Relaxed structures: Fe4Co3Pt

A uniaxial stress strained Fe4Co3Pt along [010]. Positive strain is tensile. The atoms and the rest of the lattice relaxed, so that the only stress is the imposed one.

Fe4Co3Pt (Cmmm), spin-polarized, relaxed in PBE (VASP):
{"group": "Cmmm", "cell": {"a": 5.847, "b": 11.607, "c": 2.867}, "sites": [["Co", "2d", 0, 0, 0.5], ["Co", "4j", 0, 0.2572, 0.5], ["Fe", "8p", 0.2304, 0.1317, 0], ["Pt", "2c", 0, 0.5, 0.5]]}

Fe4Co3Pt (Cmmm), -2% uniaxial strain along [010], spin-polarized, relaxed in PBE (VASP):
{"group": "Cmmm", "cell": {"a": 5.934, "b": 11.375, "c": 2.877}, "sites": [["Co", "2d", 0, 0, 0.5], ["Co", "4j", 0, 0.2567, 0.5], ["Fe", "8p", 0.2306, 0.1315, 0], ["Pt", "2c", 0, 0.5, 0.5]]}

Fe4Co3Pt (Cmmm), -1% uniaxial strain along [010], spin-polarized, relaxed in PBE (VASP):
{"group": "Cmmm", "cell": {"a": 5.89, "b": 11.491, "c": 2.872}, "sites": [["Co", "2d", 0, 0, 0.5], ["Co", "4j", 0, 0.2569, 0.5], ["Fe", "8p", 0.2305, 0.1316, 0], ["Pt", "2c", 0, 0.5, 0.5]]}

Fe4Co3Pt (Cmmm), +1% uniaxial strain along [010], spin-polarized, relaxed in PBE (VASP):
{"group": "Cmmm", "cell": {"a": 5.81, "b": 11.723, "c": 2.858}, "sites": [["Co", "2d", 0, 0, 0.5], ["Co", "4j", 0, 0.2576, 0.5], ["Fe", "8p", 0.2302, 0.1318, 0], ["Pt", "2c", 0, 0.5, 0.5]]}

Fe4Co3Pt (Cmmm), +2% uniaxial strain along [010], spin-polarized, relaxed in PBE (VASP):
{"group": "Cmmm", "cell": {"a": 5.776, "b": 11.839, "c": 2.848}, "sites": [["Co", "2d", 0, 0, 0.5], ["Co", "4j", 0, 0.258, 0.5], ["Fe", "8p", 0.23, 0.1319, 0], ["Pt", "2c", 0, 0.5, 0.5]]}

Fe4Co3Pt (Cmmm), +2% uniaxial strain along [010], other dimensions held, spin-polarized, relaxed in PBE (VASP):
{"group": "Cmmm", "cell": {"a": 5.847, "b": 11.839, "c": 2.867}, "sites": [["Co", "2d", 0, 0, 0.5], ["Co", "4j", 0, 0.2573, 0.5], ["Fe", "8p", 0.2306, 0.1317, 0], ["Pt", "2c", 0, 0.5, 0.5]]}
